Relaxed structures: SiS2

In SiS2, one Si atom in 8 was replaced by Rh or Ir. All runs used one cell of 24 atoms, in which the atoms and the lattice relaxed.

Rh substituting for Si in SiS2 (I-42d), 1 in 8, spin-polarized, relaxed in r2SCAN (VASP):
{"group": "I-4", "cell": {"a": 7.888, "c": 17.319}, "sites": [["Rh", "2d", 0, 0.5, 0.75], ["S", "8g", 0.0105, 0.2351, 0.4389], ["S", "8g", 0.0119, 0.731, 0.1861], ["S", "8g", 0.0221, 0.2329, 0.9372], ["S", "8g", 0.0266, 0.7501, 0.6903], ["Si", "2a", 0, 0, 0], ["Si", "2b", 0, 0, 0.5], ["Si", "2c", 0, 0.5, 0.25], ["Si", "8g", 0.2425, 0.2539, 0.3756]]}

Rh substituting for Si in SiS2 (I-42d), 1 in 8, spin-polarized, relaxed in PBEsol (VASP):
{"group": "I-4", "cell": {"a": 7.768, "c": 17.21}, "sites": [["Rh", "2d", 0, 0.5, 0.75], ["S", "8g", 0.0049, 0.2395, 0.4386], ["S", "8g", 0.0069, 0.736, 0.1861], ["S", "8g", 0.0177, 0.2379, 0.9372], ["S", "8g", 0.0223, 0.7543, 0.6916], ["Si", "2a", 0, 0, 0], ["Si", "2b", 0, 0, 0.5], ["Si", "2c", 0, 0.5, 0.25], ["Si", "8g", 0.2422, 0.2536, 0.3753]]}

Ir substituting for Si in SiS2 (I-42d), 1 in 8, spin-polarized, relaxed in r2SCAN (VASP):
{"group": "I-4", "cell": {"a": 7.922, "c": 17.236}, "sites": [["Ir", "2d", 0, 0.5, 0.75], ["S", "8g", 0.0104, 0.2347, 0.4392], ["S", "8g", 0.0118, 0.73, 0.1858], ["S", "8g", 0.0233, 0.2322, 0.9371], ["S", "8g", 0.0285, 0.7512, 0.6914], ["Si", "2a", 0, 0, 0], ["Si", "2b", 0, 0, 0.5], ["Si", "2c", 0, 0.5, 0.25], ["Si", "8g", 0.2414, 0.2548, 0.3758]]}

Ir substituting for Si in SiS2 (I-42d), 1 in 8, spin-polarized, relaxed in PBEsol (VASP):
{"group": "I-4", "cell": {"a": 7.814, "c": 17.107}, "sites": [["Ir", "2d", 0, 0.5, 0.75], ["S", "8g", 0.005, 0.239, 0.4389], ["S", "8g", 0.0068, 0.7348, 0.1859], ["S", "8g", 0.0193, 0.2369, 0.9371], ["S", "8g", 0.0248, 0.7556, 0.6926], ["Si", "2a", 0, 0, 0], ["Si", "2b", 0, 0, 0.5], ["Si", "2c", 0, 0.5, 0.25], ["Si", "8g", 0.2409, 0.2548, 0.3756]]}
